Relaxed structures: MnFe5Co6

In MnFe5Co6, one Co atom in 12 (next to 6 Fe and 2 Mn) was replaced by Ni, Cu or Pt. All runs used one cell of 24 atoms, in which the atoms and the lattice relaxed.

MnFe5Co6 (C2/m), spin-polarized, relaxed in PBEsol:
{"group": "C2/m", "cell": {"a": 6.875, "b": 11.906, "c": 3.969, "beta": 125.23}, "sites": [["Co", "4i", 0.2473, 0.5, 0.2473], ["Co", "8j", 0.2486, 0.3323, 0.7486], ["Fe", "2d", 0, 0.5, 0.5], ["Fe", "4g", 0, 0.3332, 0], ["Fe", "4h", 0, 0.1661, 0.5], ["Mn", "2a", 0, 0, 0]]}

MnFe5Co6 (C2/m), spin-polarized, relaxed in r2SCAN:
{"group": "C2/m", "cell": {"a": 6.966, "b": 12.048, "c": 4.023, "beta": 125.26}, "sites": [["Co", "4i", 0.2449, 0.5, 0.2449], ["Co", "8j", 0.2474, 0.3315, 0.7474], ["Fe", "2d", 0, 0.5, 0.5], ["Fe", "4g", 0, 0.3331, 0], ["Fe", "4h", 0, 0.1654, 0.5], ["Mn", "2a", 0, 0, 0]]}

Ni substituting for Co (next to 6 Fe and 2 Mn) in MnFe5Co6 (C2/m), 1 in 12, spin-polarized, relaxed in PBEsol:
24
Lattice="-1.9848 -2.8077 -5.9588 1.9848 2.8077 -5.9588 3.9668 -5.6134 0" pbc="T T T"
Co 3.967 -4.204 -9.915
Fe 1.984 -2.815 -9.921
Co 0.008 -1.411 -9.93
Fe 0 -2.796 -7.958
Co 1.984 -1.399 -7.955
Co 1.975 -4.222 -7.948
Fe 3.968 -2.808 -7.94
Fe 0 0 -7.947
Fe 1.994 -5.627 -5.959
Ni -0.003 -4.204 -5.959
Co 3.967 -4.223 -5.959
Mn 1.992 -2.805 -5.959
Mn 5.943 -2.799 -5.959
Co 0 -1.399 -5.959
Co 3.967 -1.371 -5.959
Fe 1.971 -0.01 -5.959
Co 1.975 -4.222 -3.97
Fe 0 -2.796 -3.96
Fe 3.968 -2.808 -3.977
Co 1.984 -1.399 -3.962
Fe 0 0 -3.971
Co 3.967 -4.204 -2.002
Fe 1.984 -2.815 -1.997
Co 0.008 -1.411 -1.988

Ni substituting for Co (next to 6 Fe and 2 Mn) in MnFe5Co6 (C2/m), 1 in 12, spin-polarized, relaxed in r2SCAN:
24
Lattice="-2.0137 -2.8453 -6.0383 2.0137 2.8453 -6.0383 4.0308 -5.6931 0" pbc="T T T"
Co 0.009 -1.437 -10.051
Co 4.031 -4.256 -10.038
Fe 2.018 -2.858 -10.046
Fe 4.029 -5.692 -8.055
Co 2.008 -4.287 -8.066
Fe 0.001 -2.83 -8.059
Co 2.015 -1.409 -8.073
Fe 4.031 -2.847 -8.034
Fe 2.036 -5.707 -6.038
Ni 0 -4.287 -6.038
Co 4.031 -4.302 -6.038
Mn 2.025 -2.844 -6.038
Mn 6.034 -2.842 -6.038
Co 0 -1.405 -6.038
Co 4.029 -1.376 -6.038
Fe 1.993 -0.015 -6.038
Fe 4.029 -5.692 -4.021
Co 2.008 -4.287 -4.011
Fe 0.001 -2.83 -4.017
Fe 4.031 -2.847 -4.042
Co 2.015 -1.409 -4.004
Co 4.031 -4.256 -2.039
Fe 2.018 -2.858 -2.031
Co 0.009 -1.437 -2.025

Cu substituting for Co (next to 6 Fe and 2 Mn) in MnFe5Co6 (C2/m), 1 in 12, spin-polarized, relaxed in PBEsol:
24
Lattice="-1.9879 -2.8078 -5.966 1.9879 2.8078 -5.966 3.9729 -5.6135 0" pbc="T T T"
Co 3.973 -4.203 -9.928
Fe 1.988 -2.813 -9.932
Co 0.002 -1.412 -9.933
Fe 3.972 -5.612 -7.958
Co 1.984 -4.222 -7.967
Fe -0.002 -2.797 -7.964
Co 1.987 -1.398 -7.964
Fe 3.975 -2.808 -7.948
Fe 2.002 -5.626 -5.966
Cu -0.003 -4.218 -5.966
Co 3.973 -4.222 -5.966
Mn 1.995 -2.805 -5.966
Mn 5.952 -2.798 -5.966
Co 0.001 -1.39 -5.966
Co 3.973 -1.374 -5.966
Fe 1.97 -0.009 -5.966
Fe 3.972 -5.612 -3.974
Co 1.984 -4.222 -3.965
Fe -0.002 -2.797 -3.968
Fe 3.975 -2.808 -3.984
Co 1.987 -1.398 -3.968
Co 3.973 -4.203 -2.004
Fe 1.988 -2.813 -2
Co 0.002 -1.412 -1.999

Cu substituting for Co (next to 6 Fe and 2 Mn) in MnFe5Co6 (C2/m), 1 in 12, spin-polarized, relaxed in r2SCAN:
24
Lattice="-2.0133 -2.8451 -6.0393 2.0133 2.8451 -6.0393 4.0278 -5.6911 0" pbc="T T T"
Fe 2.014 -2.852 -10.051
Co 4.028 -4.256 -10.04
Co 0.005 -1.437 -10.05
Co 2.01 -4.289 -8.069
Fe 0.002 -2.834 -8.058
Co 2.014 -1.412 -8.072
Fe 0 -0.001 -8.056
Fe 4.027 -2.848 -8.038
Fe 2.03 -5.704 -6.039
Cu -0.001 -4.278 -6.039
Co 4.028 -4.295 -6.039
Mn 2.022 -2.842 -6.039
Mn 6.032 -2.838 -6.039
Co 0 -1.399 -6.039
Co 4.027 -1.376 -6.039
Fe 1.997 -0.013 -6.039
Co 2.01 -4.289 -4.01
Fe 0.002 -2.834 -4.021
Fe 4.027 -2.848 -4.041
Co 2.014 -1.412 -4.007
Fe 0 -0.001 -4.022
Co 4.028 -4.256 -2.039
Fe 2.014 -2.852 -2.027
Co 0.005 -1.437 -2.029

Pt substituting for Co (next to 6 Fe and 2 Mn) in MnFe5Co6 (C2/m), 1 in 12, spin-polarized, relaxed in PBEsol:
24
Lattice="-1.9995 -2.8298 -5.9983 1.9995 2.8298 -5.9983 3.9978 -5.6589 0" pbc="T T T"
Co 3.996 -4.236 -9.971
Co 0.006 -1.41 -10.006
Fe 2.002 -2.878 -9.926
Fe -0.005 -2.777 -8.064
Fe 3.996 -5.658 -8.001
Co 1.994 -4.265 -7.99
Fe 4.002 -2.834 -7.994
Co 2.001 -1.408 -8.005
Fe 2.074 -5.711 -5.998
Co 3.998 -4.26 -5.998
Pt -0.001 -4.249 -5.998
Mn 2.065 -2.798 -5.998
Mn 5.932 -2.784 -5.998
Co 0.003 -1.43 -5.998
Co 3.994 -1.363 -5.998
Fe 1.922 -0.039 -5.998
Fe 3.996 -5.658 -3.996
Co 1.994 -4.265 -4.007
Fe 4.002 -2.834 -4.002
Co 2.001 -1.408 -3.991
Fe -0.005 -2.777 -3.933
Fe 2.002 -2.878 -2.07
Co 3.996 -4.236 -2.026
Co 0.006 -1.41 -1.99

Pt substituting for Co (next to 6 Fe and 2 Mn) in MnFe5Co6 (C2/m), 1 in 12, spin-polarized, relaxed in r2SCAN:
24
Lattice="-2.0278 -2.8687 -6.0766 2.0278 2.8687 -6.0766 4.0586 -5.7395 0" pbc="T T T"
Co 4.06 -4.29 -10.093
Fe 2.033 -2.915 -10.063
Co 0.002 -1.44 -10.118
Fe -0.002 -2.822 -8.151
Fe 4.056 -5.737 -8.108
Co 2.028 -4.33 -8.113
Fe 4.06 -2.872 -8.087
Co 2.027 -1.419 -8.125
Fe 2.097 -5.784 -6.077
Pt 0.001 -4.32 -6.077
Co 4.058 -4.343 -6.077
Mn 2.09 -2.84 -6.077
Mn 6.026 -2.833 -6.077
Co 0.001 -1.426 -6.077
Co 4.056 -1.381 -6.077
Fe 1.961 -0.039 -6.077
Fe 4.06 -2.872 -4.066
Fe 4.056 -5.737 -4.045
Co 2.028 -4.33 -4.04
Fe -0.002 -2.822 -4.002
Co 2.027 -1.419 -4.028
Co 4.06 -4.29 -2.06
Fe 2.033 -2.915 -2.091
Co 0.002 -1.44 -2.035
